Relaxed structures: ZrSeS

A uniaxial stress strained ZrSeS along [100]. Positive strain is tensile. Indices refer to the conventional cell of the ordered crystal (P-4m2). On the cubic axes of the simpler crystal in which Se and S aren't told apart, [100] is of the type <110>. The atoms and the rest of the lattice relaxed, so that the only stress is the imposed one.

ZrSeS (P-4m2), relaxed in N12 (VASP):
{"group": "P-4m2", "cell": {"a": 7.416, "c": 10.435}, "sites": [["S", "4j", 0, 0.2652, 0.1276], ["S", "4k", 0.2646, 0.5, 0.8794], ["Se", "4j", 0, 0.2564, 0.627], ["Se", "4k", 0.2562, 0.5, 0.3756], ["Zr", "4j", 0, 0.2486, 0.3692], ["Zr", "4k", 0.249, 0.5, 0.1199]]}

ZrSeS (P-4m2), -0.5% uniaxial strain along [100], relaxed in r2SCAN (VASP):
{"group": "Pmm2", "cell": {"a": 7.512, "b": 7.551, "c": 10.656}, "sites": [["S", "2e", 0.2652, 0, 0.8711], ["S", "2f", 0.264, 0.5, 0.8813], ["S", "2g", 0, 0.2656, 0.1289], ["S", "2h", 0.5, 0.2644, 0.1186], ["Se", "2e", 0.2538, 0, 0.3743], ["Se", "2f", 0.2546, 0.5, 0.3733], ["Se", "2g", 0, 0.2534, 0.6256], ["Se", "2h", 0.5, 0.2542, 0.6268], ["Zr", "2e", 0.2492, 0, 0.6302], ["Zr", "2f", 0.2494, 0.5, 0.1203], ["Zr", "2g", 0, 0.2492, 0.3698], ["Zr", "2h", 0.5, 0.2494, 0.8796]]}

ZrSeS (P-4m2), -0.5% uniaxial strain along [100], relaxed in PBEsol (VASP):
{"group": "Pmm2", "cell": {"a": 7.371, "b": 7.41, "c": 10.456}, "sites": [["S", "2e", 0.2604, 0, 0.8734], ["S", "2f", 0.2596, 0.5, 0.8783], ["S", "2g", 0, 0.2608, 0.1267], ["S", "2h", 0.5, 0.26, 0.1216], ["Se", "2e", 0.2601, 0, 0.372], ["Se", "2f", 0.26, 0.5, 0.3769], ["Se", "2g", 0, 0.2597, 0.6279], ["Se", "2h", 0.5, 0.2596, 0.6232], ["Zr", "2e", 0.249, 0, 0.6307], ["Zr", "2f", 0.2494, 0.5, 0.12], ["Zr", "2g", 0, 0.249, 0.3693], ["Zr", "2h", 0.5, 0.2494, 0.8799]]}

ZrSeS (P-4m2), -0.5% uniaxial strain along [100], relaxed in N12 (VASP):
{"group": "Pmm2", "cell": {"a": 7.377, "b": 7.422, "c": 10.45}, "sites": [["S", "2e", 0.2641, 0, 0.8722], ["S", "2f", 0.2635, 0.5, 0.8796], ["S", "2g", 0, 0.2645, 0.1279], ["S", "2h", 0.5, 0.2639, 0.1203], ["Se", "2e", 0.2575, 0, 0.3734], ["Se", "2f", 0.2572, 0.5, 0.3754], ["Se", "2g", 0, 0.2571, 0.6266], ["Se", "2h", 0.5, 0.2569, 0.6248], ["Zr", "2e", 0.2486, 0, 0.6309], ["Zr", "2f", 0.249, 0.5, 0.1198], ["Zr", "2g", 0, 0.2486, 0.3691], ["Zr", "2h", 0.5, 0.249, 0.8801]]}

ZrSeS (P-4m2), +0.5% uniaxial strain along [100], relaxed in r2SCAN (VASP):
{"group": "Pmm2", "cell": {"a": 7.549, "b": 7.587, "c": 10.613}, "sites": [["S", "2e", 0.2669, 0, 0.8719], ["S", "2f", 0.2657, 0.5, 0.8805], ["S", "2g", 0, 0.2673, 0.1282], ["S", "2h", 0.5, 0.2661, 0.1194], ["Se", "2e", 0.252, 0, 0.3734], ["Se", "2f", 0.2528, 0.5, 0.3742], ["Se", "2g", 0, 0.2516, 0.6266], ["Se", "2h", 0.5, 0.2525, 0.6259], ["Zr", "2e", 0.2492, 0, 0.6302], ["Zr", "2f", 0.2494, 0.5, 0.1203], ["Zr", "2g", 0, 0.2492, 0.3698], ["Zr", "2h", 0.5, 0.2494, 0.8796]]}

ZrSeS (P-4m2), +0.5% uniaxial strain along [100], relaxed in PBEsol (VASP):
{"group": "Pmm2", "cell": {"a": 7.407, "b": 7.445, "c": 10.412}, "sites": [["S", "2e", 0.2622, 0, 0.8742], ["S", "2f", 0.2613, 0.5, 0.8775], ["S", "2g", 0, 0.2626, 0.1259], ["S", "2h", 0.5, 0.2617, 0.1224], ["Se", "2e", 0.2583, 0, 0.3709], ["Se", "2f", 0.2582, 0.5, 0.3778], ["Se", "2g", 0, 0.2579, 0.629], ["Se", "2h", 0.5, 0.2578, 0.6223], ["Zr", "2e", 0.2491, 0, 0.6307], ["Zr", "2f", 0.2495, 0.5, 0.1201], ["Zr", "2g", 0, 0.2491, 0.3694], ["Zr", "2h", 0.5, 0.2495, 0.8799]]}

ZrSeS (P-4m2), +0.5% uniaxial strain along [100], relaxed in N12 (VASP):
{"group": "Pmm2", "cell": {"a": 7.411, "b": 7.451, "c": 10.419}, "sites": [["S", "2e", 0.2658, 0, 0.8727], ["S", "2f", 0.2652, 0.5, 0.879], ["S", "2g", 0, 0.2662, 0.1273], ["S", "2h", 0.5, 0.2656, 0.1209], ["Se", "2e", 0.2558, 0, 0.3726], ["Se", "2f", 0.2556, 0.5, 0.376], ["Se", "2g", 0, 0.2555, 0.6274], ["Se", "2h", 0.5, 0.2553, 0.6241], ["Zr", "2e", 0.2487, 0, 0.6307], ["Zr", "2f", 0.249, 0.5, 0.1199], ["Zr", "2g", 0, 0.2487, 0.3692], ["Zr", "2h", 0.5, 0.249, 0.8801]]}

ZrSeS (P-4m2), +1% uniaxial strain along [100], relaxed in r2SCAN (VASP):
{"group": "Pmm2", "cell": {"a": 7.548, "b": 7.625, "c": 10.591}, "sites": [["S", "2e", 0.2676, 0, 0.8723], ["S", "2f", 0.2663, 0.5, 0.8801], ["S", "2g", 0, 0.2684, 0.1278], ["S", "2h", 0.5, 0.2671, 0.1198], ["Se", "2e", 0.2514, 0, 0.3729], ["Se", "2f", 0.2521, 0.5, 0.3748], ["Se", "2g", 0, 0.2506, 0.627], ["Se", "2h", 0.5, 0.2514, 0.6255], ["Zr", "2e", 0.2492, 0, 0.6302], ["Zr", "2f", 0.2494, 0.5, 0.1203], ["Zr", "2g", 0, 0.2492, 0.3698], ["Zr", "2h", 0.5, 0.2494, 0.8796]]}

ZrSeS (P-4m2), +1% uniaxial strain along [100], relaxed in PBEsol (VASP):
{"group": "Pmm2", "cell": {"a": 7.406, "b": 7.482, "c": 10.391}, "sites": [["S", "2e", 0.2629, 0, 0.8746], ["S", "2f", 0.262, 0.5, 0.877], ["S", "2g", 0, 0.2637, 0.1255], ["S", "2h", 0.5, 0.2628, 0.1228], ["Se", "2e", 0.2575, 0, 0.3704], ["Se", "2f", 0.2575, 0.5, 0.3784], ["Se", "2g", 0, 0.2567, 0.6295], ["Se", "2h", 0.5, 0.2567, 0.6218], ["Zr", "2e", 0.2491, 0, 0.6306], ["Zr", "2f", 0.2495, 0.5, 0.1201], ["Zr", "2g", 0, 0.2491, 0.3694], ["Zr", "2h", 0.5, 0.2495, 0.8799]]}

ZrSeS (P-4m2), +1% uniaxial strain along [100], relaxed in N12 (VASP):
{"group": "Pmm2", "cell": {"a": 7.407, "b": 7.488, "c": 10.399}, "sites": [["S", "2e", 0.2664, 0, 0.8731], ["S", "2f", 0.2658, 0.5, 0.8786], ["S", "2g", 0, 0.2672, 0.127], ["S", "2h", 0.5, 0.2666, 0.1213], ["Se", "2e", 0.2552, 0, 0.3721], ["Se", "2f", 0.2549, 0.5, 0.3765], ["Se", "2g", 0, 0.2544, 0.6278], ["Se", "2h", 0.5, 0.2543, 0.6237], ["Zr", "2e", 0.2487, 0, 0.6308], ["Zr", "2f", 0.249, 0.5, 0.1198], ["Zr", "2g", 0, 0.2487, 0.3692], ["Zr", "2h", 0.5, 0.2489, 0.8801]]}

ZrSeS (P-4m2), +1% uniaxial strain along [100], other dimensions held, relaxed in r2SCAN (VASP):
{"group": "Pmm2", "cell": {"a": 7.55, "b": 7.625, "c": 10.636}, "sites": [["S", "2e", 0.2676, 0, 0.8715], ["S", "2f", 0.2662, 0.5, 0.8808], ["S", "2g", 0, 0.2683, 0.1286], ["S", "2h", 0.5, 0.267, 0.119], ["Se", "2e", 0.2514, 0, 0.3737], ["Se", "2f", 0.2523, 0.5, 0.374], ["Se", "2g", 0, 0.2507, 0.6262], ["Se", "2h", 0.5, 0.2516, 0.6262], ["Zr", "2e", 0.2492, 0, 0.6302], ["Zr", "2f", 0.2495, 0.5, 0.1203], ["Zr", "2g", 0, 0.2492, 0.3698], ["Zr", "2h", 0.5, 0.2494, 0.8796]]}

ZrSeS (P-4m2), +1% uniaxial strain along [100], other dimensions held, relaxed in PBEsol (VASP):
{"group": "Pmm2", "cell": {"a": 7.408, "b": 7.482, "c": 10.434}, "sites": [["S", "2e", 0.2629, 0, 0.8739], ["S", "2f", 0.262, 0.5, 0.8778], ["S", "2g", 0, 0.2637, 0.1263], ["S", "2h", 0.5, 0.2627, 0.122], ["Se", "2e", 0.2575, 0, 0.3712], ["Se", "2f", 0.2576, 0.5, 0.3776], ["Se", "2g", 0, 0.2568, 0.6286], ["Se", "2h", 0.5, 0.2569, 0.6226], ["Zr", "2e", 0.2491, 0, 0.6307], ["Zr", "2f", 0.2495, 0.5, 0.1201], ["Zr", "2g", 0, 0.2491, 0.3694], ["Zr", "2h", 0.5, 0.2495, 0.8799]]}

ZrSeS (P-4m2), +1% uniaxial strain along [100], other dimensions held, relaxed in N12 (VASP):
{"group": "Pmm2", "cell": {"a": 7.414, "b": 7.488, "c": 10.434}, "sites": [["S", "2e", 0.2666, 0, 0.8725], ["S", "2f", 0.2659, 0.5, 0.8792], ["S", "2g", 0, 0.2673, 0.1276], ["S", "2h", 0.5, 0.2666, 0.1207], ["Se", "2e", 0.255, 0, 0.3728], ["Se", "2f", 0.2549, 0.5, 0.3759], ["Se", "2g", 0, 0.2543, 0.6272], ["Se", "2h", 0.5, 0.2543, 0.6243], ["Zr", "2e", 0.2487, 0, 0.6308], ["Zr", "2f", 0.2491, 0.5, 0.1198], ["Zr", "2g", 0, 0.2487, 0.3692], ["Zr", "2h", 0.5, 0.249, 0.88]]}
